Relaxed structures: GeO2

The amount of Se in GeO2 was varied, by putting it in place of one O atom in cells of 72, 36 and 9 atoms. In each cell the atoms and the lattice relaxed.

GeO2 (P3121), relaxed in r2SCAN+rVV10:
{"group": "P3_121", "cell": {"a": 4.924, "c": 5.649}, "sites": [["Ge", "3a", 0, 0.447, "2/3"], ["O", "6c", 0.0835, 0.6914, 0.4202]]}

GeO2 (P3121), relaxed in HISS:
{"group": "P3_121", "cell": {"a": 5.059, "c": 5.671}, "sites": [["Ge", "3a", 0, 0.4564, "2/3"], ["O", "6c", 0.1106, 0.7064, 0.4309]]}

Se substituting for O in GeO2 (P3121), 2.08% Se, relaxed in PBEsol:
72
Lattice="10.017 0.0757 -0.0184 -4.9432 8.7385 -0.0427 -0.0208 -0.0681 11.4393" pbc="T T T"
Ge 6.376 2.38 0.007
O 0.823 4.04 0.405
O -1.742 8.454 0.388
O 5.737 3.946 0.507
O 3.333 8.365 0.454
O 6.173 1.237 1.342
O 3.708 5.73 1.299
O -1.059 5.945 1.346
O 1.23 1.422 1.393
Ge -0.114 4.528 1.815
Ge 2.266 0.083 1.879
Ge 4.742 4.441 1.874
Ge 2.338 8.722 1.861
O 3.725 3.129 2.436
Se 8.096 3.367 2.436
O 1.29 7.419 2.378
O -3.717 7.507 2.37
O 3.31 0.465 3.243
O 0.93 4.792 3.205
O 8.29 0.272 3.329
O 5.689 4.974 3.254
Ge 3.905 2.023 3.79
Ge -3.606 6.423 3.753
Ge 1.465 6.362 3.773
Ge 8.866 1.829 3.949
O 0.556 1.599 4.346
O 5.583 1.813 4.282
O -1.948 6.123 4.251
O 3.111 6.088 4.304
O 3.048 2.598 5.216
O 0.575 6.971 5.163
O 5.594 7.101 5.172
O 8.094 2.305 5.471
Ge 1.391 2.32 5.725
Ge -1.088 6.72 5.665
Ge 3.95 6.767 5.69
Ge 6.37 2.315 5.781
O 0.728 3.875 6.192
O 5.831 3.916 6.245
O -1.705 8.278 6.185
O 3.295 8.312 6.185
O -1.259 5.639 7.045
O 6.084 1.218 7.125
O 1.246 1.292 7.143
O 3.821 5.696 7.079
Ge -0.234 4.323 7.598
Ge 4.831 4.371 7.621
Ge -2.676 8.691 7.591
Ge 2.292 8.717 7.567
O 1.292 7.358 8.034
O 3.759 3.08 8.137
O -3.738 7.399 8.127
O -1.302 3.054 8.169
O 3.292 0.392 8.991
O 8.253 0.437 8.968
O 0.788 4.761 8.964
O 5.848 4.808 8.986
Ge 1.42 6.325 9.442
Ge 3.884 1.965 9.495
Ge 8.859 2 9.491
Ge -3.577 6.308 9.498
O 0.504 1.681 10.027
O 5.535 1.706 10.015
O -1.907 6.101 9.997
O 3.083 6.087 9.951
O 0.598 7.089 10.798
O 3.027 2.603 10.89
O 7.999 2.605 10.898
O 5.579 6.98 10.894
Ge -1.052 6.857 11.339
Ge 1.366 2.369 11.397
Ge 3.907 6.735 11.362

Se substituting for O in GeO2 (P3121), 2.08% Se, relaxed in r2SCAN:
72
Lattice="10.0217 0.0831 -0.0125 -4.939 8.7393 -0.0461 -0.0142 -0.069 11.4143" pbc="T T T"
Ge 6.37 2.382 0.003
O 0.821 4.033 0.411
O -1.734 8.442 0.397
O 5.728 3.928 0.517
O 3.341 8.354 0.466
O 6.198 1.239 1.33
O 3.723 5.721 1.279
O -1.033 5.945 1.331
O 1.25 1.422 1.379
Ge -0.101 4.539 1.811
Ge 2.273 0.091 1.877
Ge 4.747 4.446 1.874
Ge 2.347 8.73 1.856
O 1.31 7.438 2.387
O -3.694 7.526 2.377
O 3.751 3.142 2.455
Se 8.137 3.38 2.455
O 3.319 0.487 3.223
O 0.946 4.817 3.183
O 5.694 5.009 3.228
O 8.294 0.297 3.313
Ge -3.603 6.43 3.74
Ge 3.914 2.025 3.787
Ge 1.474 6.372 3.765
Ge 8.884 1.825 3.953
O -1.958 6.142 4.25
O 5.578 1.818 4.29
O 3.105 6.11 4.308
O 0.556 1.597 4.357
O 0.565 6.963 5.138
O 3.044 2.587 5.199
O 5.59 7.104 5.152
O 8.093 2.293 5.455
Ge -1.085 6.723 5.649
Ge 1.4 2.32 5.718
Ge 3.96 6.771 5.68
Ge 6.379 2.317 5.771
O 0.728 3.857 6.189
O 5.841 3.903 6.245
O -1.7 8.264 6.186
O 3.299 8.294 6.189
O -1.238 5.631 7.011
O 3.848 5.69 7.049
O 6.104 1.218 7.103
O 1.265 1.286 7.12
Ge -0.229 4.324 7.58
Ge 4.844 4.375 7.604
Ge -2.669 8.691 7.575
Ge 2.3 8.724 7.555
O 1.316 7.373 8.034
O 3.784 3.092 8.131
O -3.711 7.404 8.125
O -1.28 3.062 8.166
O 8.258 0.464 8.938
O 0.799 4.779 8.924
O 3.291 0.413 8.959
O 5.862 4.829 8.951
Ge 1.433 6.325 9.421
Ge 3.888 1.969 9.47
Ge 8.864 2.01 9.476
Ge -3.566 6.302 9.478
O 3.085 6.104 9.938
O 0.49 1.692 10.024
O 5.522 1.708 10.006
O -1.909 6.111 9.989
O 3.017 2.599 10.849
O 0.601 7.075 10.764
O 7.983 2.606 10.859
O 5.58 6.968 10.863
Ge 3.919 6.738 11.338
Ge -1.039 6.86 11.313
Ge 1.372 2.374 11.373

Se substituting for O in GeO2 (P3121), 4.17% Se, relaxed in HSE06:
36
Lattice="-2.6238 -4.6335 5.8138 2.6002 4.4923 5.6972 -10.175 -0.1594 0.0212" pbc="T T T"
Ge -2.771 -0.16 1.924
Ge -7.773 -0.057 1.928
O -8.805 -1.324 2.544
O -3.838 -1.385 2.551
O -6.712 0.456 3.212
O -1.728 0.232 3.283
Ge -8.832 -2.512 3.827
Ge -6.166 1.985 3.836
Ge -3.736 -2.536 3.86
Ge -1.144 1.764 3.915
O 0.551 1.659 4.311
O -7.242 -2.881 4.428
O -2.116 -2.777 4.448
O -4.515 1.798 4.373
O -9.751 -1.96 5.206
O -4.722 -2.028 5.2
O -7.119 2.422 5.233
O -1.935 2.267 5.4
Ge -8.769 2.146 5.719
Ge -11.356 -2.29 5.789
Ge -6.325 -2.342 5.808
Ge -3.63 2.352 5.78
O 0.775 3.831 6.243
O -4.221 3.92 6.249
O -1.791 -0.586 6.288
O -6.961 -0.816 6.373
O -6.413 -3.514 7.111
O -8.936 1.045 7.058
O -11.394 -3.384 7.153
O -3.77 1.317 7.165
Ge -2.722 -0.011 7.647
Ge -7.908 -0.2 7.702
Se -4.489 -1.312 8.242
O -8.906 -1.448 8.391
O -1.637 0.408 8.941
O -6.919 0.491 8.953

Se substituting for O in GeO2 (P3121), 4.17% Se, relaxed in PBEsol:
36
Lattice="-2.5775 -4.5854 5.8028 2.5537 4.4354 5.678 -10.0031 -0.1527 0.0218" pbc="T T T"
Ge -2.754 -0.16 1.915
Ge -7.672 -0.057 1.927
O -3.843 -1.399 2.515
O -8.734 -1.341 2.493
O -1.693 0.158 3.3
O -6.605 0.384 3.253
Ge -8.667 -2.492 3.825
Ge -3.654 -2.537 3.845
Ge -6.045 1.95 3.809
Ge -1.111 1.717 3.907
O 0.608 1.607 4.262
O -4.358 1.782 4.29
O -7.031 -2.836 4.359
O -2 -2.791 4.373
O -4.545 -2.011 5.265
O -9.511 -1.919 5.262
O -6.926 2.429 5.258
O -1.831 2.237 5.444
Ge -8.602 2.151 5.701
Ge -11.154 -2.261 5.774
Ge -6.193 -2.295 5.809
Ge -3.554 2.344 5.762
O -1.797 -0.545 6.212
O -4.161 3.934 6.189
O 0.75 3.855 6.17
O -6.829 -0.73 6.317
O -6.397 -3.466 7.123
O -8.832 1.093 7.087
O -11.269 -3.315 7.184
O -3.782 1.32 7.161
Ge -2.718 -0.026 7.619
Ge -7.801 -0.19 7.684
O -8.819 -1.478 8.302
Se -4.498 -1.31 8.25
O -1.612 0.327 8.936
O -6.823 0.42 9.005

Se substituting for O in GeO2 (P3121), 4.17% Se, relaxed in r2SCAN:
36
Lattice="-2.5864 -4.5851 5.7871 2.5715 4.4385 5.6694 -10.0283 -0.168 0.0136" pbc="T T T"
Ge -2.754 -0.161 1.907
Ge -7.681 -0.065 1.914
O -3.823 -1.397 2.515
O -8.733 -1.337 2.491
O -6.611 0.385 3.221
O -1.697 0.175 3.28
Ge -8.701 -2.499 3.802
Ge -3.666 -2.533 3.836
Ge -6.051 1.928 3.806
Ge -1.099 1.71 3.901
O 0.606 1.604 4.271
O -4.381 1.759 4.308
O -7.087 -2.851 4.357
O -2.032 -2.779 4.392
O -4.601 -2.01 5.212
O -9.561 -1.929 5.217
O -6.953 2.39 5.234
O -1.843 2.235 5.412
Ge -8.618 2.127 5.686
Ge -3.551 2.339 5.746
Ge -11.184 -2.267 5.755
Ge -6.226 -2.306 5.777
O -1.796 -0.548 6.214
O 0.767 3.836 6.172
O -4.163 3.914 6.176
O -6.864 -0.763 6.308
O -6.386 -3.473 7.087
O -8.845 1.064 7.055
O -3.748 1.331 7.149
O -11.268 -3.324 7.151
Ge -2.706 -0.015 7.609
Ge -7.82 -0.205 7.664
Se -4.46 -1.319 8.225
O -8.813 -1.485 8.308
O -1.601 0.347 8.909
O -6.842 0.439 8.953

Se substituting for O in GeO2 (P3121), 4.17% Se, relaxed in r2SCAN+rVV10:
36
Lattice="-2.5569 -4.529 5.7584 2.5434 4.3844 5.642 -9.9127 -0.1681 0.0126" pbc="T T T"
O -6.663 -0.48 0.482
Ge -2.737 -0.159 1.895
Ge -7.608 -0.068 1.906
O -3.804 -1.401 2.49
O -8.671 -1.343 2.455
O -6.534 0.332 3.228
O -1.675 0.136 3.275
Ge -8.6 -2.483 3.782
Ge -3.615 -2.522 3.818
Ge -5.964 1.883 3.783
Ge -1.067 1.67 3.886
O 0.641 1.57 4.239
O -6.975 -2.823 4.31
O -4.287 1.729 4.263
O -1.978 -2.773 4.358
O -4.518 -1.977 5.206
O -9.421 -1.892 5.212
O -6.829 2.374 5.225
O -1.779 2.225 5.404
Ge -6.153 -2.265 5.747
Ge -11.05 -2.233 5.729
Ge -8.5 2.123 5.658
Ge -3.491 2.332 5.713
O 0.764 3.836 6.121
O -1.792 -0.513 6.157
O -6.792 -0.715 6.255
O -8.77 1.086 7.041
O -6.36 -3.425 7.059
O -11.167 -3.262 7.142
O -3.726 1.341 7.123
Ge -7.755 -0.202 7.625
Ge -2.693 -0.015 7.571
O -8.74 -1.503 8.236
Se -4.438 -1.32 8.189
O -1.584 0.301 8.881
O -6.785 0.398 8.94

Se substituting for O in GeO2 (P3121), 4.17% Se, relaxed in HISS:
36
Lattice="-2.6149 -4.6417 5.783 2.6018 4.4946 5.6673 -10.1503 -0.1657 0.0119" pbc="T T T"
Ge -2.764 -0.167 1.913
Ge -7.739 -0.054 1.907
O -8.747 -1.308 2.546
O -3.811 -1.382 2.553
O -1.719 0.252 3.244
O -6.681 0.487 3.162
Ge -8.805 -2.509 3.795
Ge -3.729 -2.542 3.836
Ge -6.14 1.988 3.816
Ge -1.135 1.764 3.884
O 0.545 1.676 4.282
O -7.24 -2.884 4.418
O -2.125 -2.766 4.431
O -4.507 1.802 4.365
O -4.724 -2.057 5.16
O -9.744 -1.974 5.15
O -7.11 2.393 5.193
O -1.93 2.236 5.362
Ge -11.33 -2.301 5.746
Ge -8.748 2.128 5.674
Ge -6.309 -2.358 5.777
Ge -3.608 2.34 5.752
O 0.774 3.798 6.224
O -4.19 3.894 6.224
O -1.8 -0.618 6.274
O -6.948 -0.854 6.351
O -8.906 1.012 6.983
O -6.369 -3.532 7.061
O -11.337 -3.407 7.083
O -3.743 1.305 7.119
Ge -2.721 -0.019 7.613
Ge -7.883 -0.204 7.653
Se -4.474 -1.308 8.216
O -8.852 -1.435 8.377
O -1.634 0.425 8.877
O -6.891 0.527 8.857

Se substituting for O in GeO2 (P3121), 16.7% Se, relaxed in HSE06:
9
Lattice="5.3088 0.2388 -0.1347 -2.4489 4.7177 -0.1592 -0.1526 -0.2991 5.9737" pbc="T T T"
Ge 1.604 2.582 -0.137
O 1.022 4.145 0.394
O 1.568 1.441 1.182
Ge 2.516 0.117 1.851
Se -1.71 3.587 2.474
O 3.537 0.645 3.165
Ge 4.088 2.16 3.862
O 0.43 1.727 4.528
O 3.082 2.465 5.265

Se substituting for O in GeO2 (P3121), 16.7% Se, relaxed in PBEsol:
9
Lattice="5.1878 0.2162 -0.1246 -2.4136 4.704 -0.1774 -0.1364 -0.3146 5.9571" pbc="T T T"
Ge 1.586 2.575 -0.136
O 0.975 4.166 0.333
O 1.425 1.431 1.193
Ge 2.41 0.1 1.84
Se -1.777 3.549 2.465
O 3.427 0.578 3.198
Ge -1.164 1.899 3.968
O 0.533 1.718 4.409
O 3.135 2.407 5.349

Se substituting for O in GeO2 (P3121), 16.7% Se, relaxed in r2SCAN:
9
Lattice="5.2273 0.2364 -0.117 -2.4134 4.694 -0.1758 -0.1302 -0.3087 5.9561" pbc="T T T"
Ge 1.592 2.578 -0.135
O 0.994 4.156 0.351
O 1.486 1.446 1.195
Ge 2.452 0.121 1.849
Se -1.715 3.539 2.459
O 3.462 0.617 3.189
Ge -1.165 1.894 3.974
O 0.506 1.709 4.458
O 3.123 2.427 5.313

Se substituting for O in GeO2 (P3121), 16.7% Se, relaxed in r2SCAN+rVV10:
9
Lattice="5.013 0.1367 -0.0328 -2.416 4.8804 -0.2542 -0.0251 -0.3707 5.7911" pbc="T T T"
Ge 1.5 2.586 -0.1
O 0.844 4.162 0.313
O 1.265 1.331 1.099
Ge 2.286 0.067 1.802
Se -1.818 3.735 2.561
O 3.378 0.652 3.029
Ge -1.028 1.981 3.8
O 0.674 1.808 4.174
O 3.186 2.262 5.338

Se substituting for O in GeO2 (P3121), 16.7% Se, relaxed in HISS:
9
Lattice="5.2877 0.2292 -0.1344 -2.4479 4.7188 -0.1614 -0.1518 -0.3025 5.9449" pbc="T T T"
Ge 1.596 2.571 -0.135
O 1.009 4.106 0.423
O 1.581 1.411 1.148
Ge 2.504 0.105 1.846
Se -1.707 3.595 2.476
O 3.52 0.666 3.132
Ge 4.069 2.159 3.839
O 0.413 1.745 4.513
O 3.054 2.453 5.22
